Hexagonal LaPtSb from first principles

LaPtSb was modelled from BaPtSb (P-6m2) by replacing Ba by La.

Our DFT code relaxed the cell in PBEsol, with our DFT code's soft PAW datasets, plane waves to 420 eV, Gaussian smearing of 0.1 eV. A copy was also relaxed with the machine-learned potential PET-MAD-S 1.6, r2SCAN (our DFT code) and PBE (VASP).

Computing times, on virtual CPUs of a shared Intel Xeon (Granite Rapids) server
Method | k-points | One run
PBEsol (our DFT code) | 9×9×8 | 11 s on 1 CPU
PBE (VASP) | 9×9×8 | not given
r2SCAN (our DFT code) | 9×9×8 | 67 s on 1 CPU
PET-MAD-S 1.6 | n/a | under 1 s on 1 CPU
One run is the wall time to compute the 3-atom cell from scratch, at fixed geometry with those k-points, plus any analysis of its bands, orbitals and charges, which differs between methods.

The density of states is a broadened average over interpolated bands, and can be 20% or more from the value at the Fermi level itself. The Fermi velocity is from interpolated bands, which at times puts it 10 to 20% too low.

The crystal is hexagonal (P-6m2). Its primitive cell in POSCAR format:
LaPtSb
1.0
4.5433 0 0
-2.2717 3.9346 0
0 0 4.1412
Sb La Pt
1 1 1
Direct
0.6667 0.3333 0.5
0 0 0
0.3333 0.6667 0.5

At 0 K, PBEsol finds it unstable, with imaginary vibration at the zone centre (down to 40i cm⁻¹).

Property | PBEsol | PET-MAD-S 1.6 | r2SCAN | PBE
Formation energy (eV/atom) | −1.156 | −1.301 | −1.328 | −1.173
Volume per atom (Å³) | 24.68 | 25.53 | 25.61 | 25.75
Bulk modulus (GPa) | 97 | 83 | 96 | n/a
Density of states at E_F (states/eV per atom) | 0.45 | n/a | 0.37 | 0.44
Shear modulus (GPa) | 32 | 28 | 31 | n/a
Debye temperature from elasticity (K) | 204 | 190 | 201 | n/a
Highest phonon at Γ (cm⁻¹) | 190 | 184 | 184 | 179
Mean Fermi velocity (10⁵ m/s) | 3.8 | n/a | 3.6 | 3.6

It has no band gap in PBEsol.

A sample of this composition has been made, with a cell that fits P63mc (Du et al., 2019).